Monoclinic AgCo2Cu2Al5 from first principles

This crystal was built from IrCo2Cu2Al5 (C2/m; itself made from AlCu by substitution) by replacing Ir by Ag.

Method
Structure relaxed by r2SCAN in the program VASP. Relaxed separately: PBEsol (VASP) and the machine-learned potential MACE-MPA-0.

Computing times, on virtual CPUs of a shared Intel Xeon server
Method | k-points | One run
r2SCAN (VASP) | 8×8×8 | not given
r2SCAN (GPAW) | 8×8×8 | 10 min on 8 CPUs
PBEsol (VASP) | 8×8×8 | not given
TM (VASP) | 8×8×8 | not given
MACE-MPA-0 | n/a | under 1 s on 1 CPU
One run is the wall time to compute the 10-atom cell from scratch, at fixed geometry with those k-points, plus any analysis of its bands, orbitals and charges, which differs between methods.

The properties listed below are for a state with no moment on Co. The density of states is a broadened average over interpolated bands, and can be 20% or more from the value at the Fermi level itself.

Properties
Formation energy (eV/atom): r2SCAN gives −0.249, PBEsol gives −0.304, MACE-MPA-0 gives −0.295
Volume per atom (Å³): r2SCAN gives 13.81, PBEsol gives 13.72, MACE-MPA-0 gives 14.13
Bulk modulus (GPa): MACE-MPA-0 gives 125
Density of states at E_F (states/eV per atom): r2SCAN gives 0.44, PBEsol gives 0.45

It has no band gap in r2SCAN, and the states at the Fermi level are mainly Co d.

Stability
At 0 K, MACE-MPA-0 finds no imaginary vibration in a supercell of 80 atoms.

Structure
{"space_group": "C2/m (No. 12)", "abc_angstrom": [12.05, 4.03, 6.72], "angles": [90, 122.19, 90], "sites": [["Al", "2d", 0, 0.5, 0.5], ["Al", "4i", 0.8285, 0, 0.1359], ["Al", "4i", 0.6478, 0, 0.2739], ["Co", "4i", 0.2642, 0, 0.2893], ["Cu", "4i", 0.1028, 0, 0.4492], ["Ag", "2a", 0, 0, 0]]}